Magnetic moments of V3NiP4O16 (Pm)

The starting structure is Materials Project mp-1101186.

Method
VASP relaxed the atoms and the lattice in PBE+U, with PBE PAW potentials (O, P, V_pv, Ni_pv), a 520 eV cutoff, Gaussian smearing of 0.05 eV, U = 3.25 eV on V d, U = 6.2 eV on Ni d and 5×4×2 k-points along the computed cell's own vectors. r2SCAN was run once at that geometry, with no U, from the same starting spins. The spins are collinear and spin–orbit coupling is left out, so no moment has an orbital part. An atom's moment is the part within a sphere round it, so the atoms' moments needn't add up to the cell's. In a test, such moments on V to Ni lay typically 0.2 to 0.4 μB from measured ordered moments. In a test, a search of spin orders like the one below ended with antiparallel spins for three in four known antiferromagnets, and with parallel ones for seven in eight ferromagnets.

Computing times, on virtual CPUs of a shared Intel Xeon server
Method | k-points | Work | Runs | Total CPU time
PBE+U (VASP) | 5×4×2 | 1 cell of 24 atoms, relaxed | 30 | 36 h
r2SCAN (VASP) | 5×4×2 | 1 cell of 24 atoms, fixed geometry | 1 | 81 min
A total includes any relaxation, mostly from another method's geometry, and further runs for band edges, spin states, other properties or references, whose cells and meshes can differ.

The PBE+U formation energy is against the pure elements, each relaxed by the same method but with no U on V or Ni. It includes the fitted corrections of Wang et al. (2021) that the Materials Project uses: −0.687 eV for each O, −1.700 eV for each V and −2.541 eV for each Ni. In a test on known compounds, such values lay typically 0.05 eV per atom from measured enthalpies, and over 0.18 in one case of ten. It doesn't show whether the crystal is stable against other compounds.

Structure
The crystal is monoclinic (Pm). Its 24-atom cell in extended XYZ format, in Å:
24
Lattice="4.8815 0 -0.0089 0 5.8402 0 -0.0768 0 9.9801" pbc="T T T"
O 4.105 2.92 5.506
O 3.53 1.745 3.276
O 3.53 4.095 3.276
O 3.813 0 6.225
O 3.571 0 1.096
O 3.593 1.72 8.34
O 3.593 4.12 8.34
O 3.252 2.92 0.595
O 1.588 0 9.445
O 1.373 4.609 1.685
O 1.373 1.231 1.685
O 1.368 2.92 8.811
O 0.922 2.92 3.702
O 1.149 4.639 6.68
O 1.149 1.201 6.68
O 0.717 0 4.444
P 4.295 2.92 3.999
P 2.865 2.92 9.064
P 2.076 0 0.929
P 0.422 0 5.92
V 2.524 0 7.683
V 2.16 2.92 2.22
V 0.097 2.92 7.301
Ni 4.589 0 2.753

Spin moments in μB, in the same order of atoms:
PBE+U: 0.00 −0.01 −0.01 −0.01 −0.01 −0.01 −0.01 0.00 0.00 0.02 0.02 −0.01 0.00 −0.01 −0.01 −0.01 0.00 0.00 0.00 0.00 1.90 −1.06 1.90 −1.82
r2SCAN: −0.01 −0.03 −0.03 −0.01 −0.03 0.00 0.00 −0.01 −0.01 0.01 0.01 −0.01 −0.01 −0.01 −0.01 −0.03 0.00 0.00 0.00 0.00 1.83 −1.12 1.85 −1.72

Results
Property | Method and value
Net spin moment of the 24-atom cell | PBE+U gives 1.00 μB, r2SCAN gives 0.83 μB
Formation energy | PBE+U gives −2.542 eV/atom
Volume | PBE+U gives 11.85 Å³ per atom

In PBE+U the state given has antiparallel spins that don't cancel, and a gap at the computed k-points. Its spins started with sizes of 3 μB on V and 3 μB on Ni. The crystal was first relaxed from a start with parallel spins, and two other patterns of signs were then tried at that geometry. The lower lay 7 meV per atom of Ni or V below the first state, so it was relaxed in its turn and is the one given. The first had parallel spins, with a net moment of 7.00 μB for this cell. So small a difference leaves the true order open. The same was done from low starting moments on Ni, which ended 56 meV per atom higher, with no moment on Ni. The relaxation kept the symmetry of the atoms and their starting spins. Any distortions of under 0.02 Å were then averaged out.